Relaxed structures: Mg2Rh6C

In Mg2Rh6C, every Rh atom was replaced by Cu or Pt. Each began in the structure of Mg2Rh6C, and the atoms and the lattice relaxed within its symmetry.

Mg2Rh6C (Fm-3m), relaxed in LDA (GPAW):
{"group": "Fm-3m", "cell": {"a": 7.772}, "sites": [["C", "4a", 0, 0, 0], ["Mg", "8c", 0.25, 0.25, 0.25], ["Rh", "24e", 0, 0, 0.2572]]}

Mg2Rh6C (Fm-3m), relaxed in SCAN+rVV10 (VASP):
{"group": "Fm-3m", "cell": {"a": 7.81}, "sites": [["C", "4a", 0, 0, 0], ["Mg", "8c", 0.25, 0.25, 0.25], ["Rh", "24e", 0, 0, 0.2573]]}

Mg2Rh6C (Fm-3m), relaxed in SCAN (VASP):
{"group": "Fm-3m", "cell": {"a": 7.818}, "sites": [["C", "4a", 0, 0, 0], ["Mg", "8c", 0.25, 0.25, 0.25], ["Rh", "24e", 0, 0, 0.2576]]}

Mg2Rh6C (Fm-3m), relaxed in HSE12 (our DFT code):
{"group": "Fm-3m", "cell": {"a": 7.807}, "sites": [["C", "4a", 0, 0, 0], ["Mg", "8c", 0.25, 0.25, 0.25], ["Rh", "24e", 0, 0, 0.2559]]}

Mg2Rh6C (Fm-3m), relaxed in rev-vdW-DF2 (CP2K):
{"group": "Fm-3m", "cell": {"a": 7.924}, "sites": [["C", "4a", 0, 0, 0], ["Mg", "8c", 0.25, 0.25, 0.25], ["Rh", "24e", 0, 0, 0.2569]]}

Mg2Cu6C (Fm-3m), relaxed in PBEsol (our DFT code):
{"group": "Fm-3m", "cell": {"a": 7.595}, "sites": [["C", "4a", 0, 0, 0], ["Cu", "24e", 0, 0, 0.258], ["Mg", "8c", 0.25, 0.25, 0.25]]}

Mg2Cu6C (Fm-3m), relaxed in LDA (GPAW):
{"group": "Fm-3m", "cell": {"a": 7.512}, "sites": [["C", "4a", 0, 0, 0], ["Cu", "24e", 0, 0, 0.259], ["Mg", "8c", 0.25, 0.25, 0.25]]}

Mg2Cu6C (Fm-3m), relaxed in SCAN+rVV10 (VASP):
{"group": "Fm-3m", "cell": {"a": 7.566}, "sites": [["C", "4a", 0, 0, 0], ["Cu", "24e", 0, 0, 0.2586], ["Mg", "8c", 0.25, 0.25, 0.25]]}

Mg2Cu6C (Fm-3m), relaxed in SCAN (VASP):
{"group": "Fm-3m", "cell": {"a": 7.577}, "sites": [["C", "4a", 0, 0, 0], ["Cu", "24e", 0, 0, 0.2578], ["Mg", "8c", 0.25, 0.25, 0.25]]}

Mg2Cu6C (Fm-3m), relaxed in HSE12 (our DFT code):
{"group": "Fm-3m", "cell": {"a": 7.706}, "sites": [["C", "4a", 0, 0, 0], ["Cu", "24e", 0, 0, 0.2561], ["Mg", "8c", 0.25, 0.25, 0.25]]}

Mg2Cu6C (Fm-3m), relaxed in HSE06 (our DFT code):
{"group": "Fm-3m", "cell": {"a": 7.707}, "sites": [["C", "4a", 0, 0, 0], ["Cu", "24e", 0, 0, 0.2563], ["Mg", "8c", 0.25, 0.25, 0.25]]}

Mg2Pt6C (Fm-3m), relaxed in PBEsol (our DFT code):
{"group": "Fm-3m", "cell": {"a": 8.027}, "sites": [["C", "4a", 0, 0, 0], ["Mg", "8c", 0.25, 0.25, 0.25], ["Pt", "24e", 0, 0, 0.2553]]}

Mg2Pt6C (Fm-3m), relaxed in LDA (GPAW):
{"group": "Fm-3m", "cell": {"a": 7.962}, "sites": [["C", "4a", 0, 0, 0], ["Mg", "8c", 0.25, 0.25, 0.25], ["Pt", "24e", 0, 0, 0.2555]]}

Mg2Pt6C (Fm-3m), relaxed in SCAN+rVV10 (VASP):
{"group": "Fm-3m", "cell": {"a": 7.964}, "sites": [["C", "4a", 0, 0, 0], ["Mg", "8c", 0.25, 0.25, 0.25], ["Pt", "24e", 0, 0, 0.2561]]}

Mg2Pt6C (Fm-3m), relaxed in SCAN (VASP):
{"group": "Fm-3m", "cell": {"a": 7.975}, "sites": [["C", "4a", 0, 0, 0], ["Mg", "8c", 0.25, 0.25, 0.25], ["Pt", "24e", 0, 0, 0.256]]}

Mg2Pt6C (Fm-3m), relaxed in HSE06 (our DFT code):
{"group": "Fm-3m", "cell": {"a": 8.043}, "sites": [["C", "4a", 0, 0, 0], ["Mg", "8c", 0.25, 0.25, 0.25], ["Pt", "24e", 0, 0, 0.2545]]}

Mg2Pt6C (Fm-3m), held on the lattice of Mg2Rh6C, relaxed in r2SCAN (our DFT code):
{"group": "Fm-3m", "cell": {"a": 7.86}, "sites": [["C", "4a", 0, 0, 0], ["Mg", "8c", 0.25, 0.25, 0.25], ["Pt", "24e", 0, 0, 0.256]]}

Mg2Pt6C (Fm-3m), held on the lattice of Mg2Rh6C, relaxed in PBEsol (our DFT code):
{"group": "Fm-3m", "cell": {"a": 7.824}, "sites": [["C", "4a", 0, 0, 0], ["Mg", "8c", 0.25, 0.25, 0.25], ["Pt", "24e", 0, 0, 0.2561]]}

Mg2Pt6C (Fm-3m), held on the lattice of Mg2Rh6C, relaxed in LDA (GPAW):
{"group": "Fm-3m", "cell": {"a": 7.772}, "sites": [["C", "4a", 0, 0, 0], ["Mg", "8c", 0.25, 0.25, 0.25], ["Pt", "24e", 0, 0, 0.2562]]}

Mg2Pt6C (Fm-3m), held on the lattice of Mg2Rh6C, relaxed in SCAN+rVV10 (VASP):
{"group": "Fm-3m", "cell": {"a": 7.81}, "sites": [["C", "4a", 0, 0, 0], ["Mg", "8c", 0.25, 0.25, 0.25], ["Pt", "24e", 0, 0, 0.2566]]}

Mg2Pt6C (Fm-3m), held on the lattice of Mg2Rh6C, relaxed in SCAN (VASP):
{"group": "Fm-3m", "cell": {"a": 7.818}, "sites": [["C", "4a", 0, 0, 0], ["Mg", "8c", 0.25, 0.25, 0.25], ["Pt", "24e", 0, 0, 0.2566]]}

Mg2Pt6C (Fm-3m), held on the lattice of Mg2Rh6C, relaxed in HSE06 (our DFT code):
{"group": "Fm-3m", "cell": {"a": 7.821}, "sites": [["C", "4a", 0, 0, 0], ["Mg", "8c", 0.25, 0.25, 0.25], ["Pt", "24e", 0, 0, 0.2556]]}
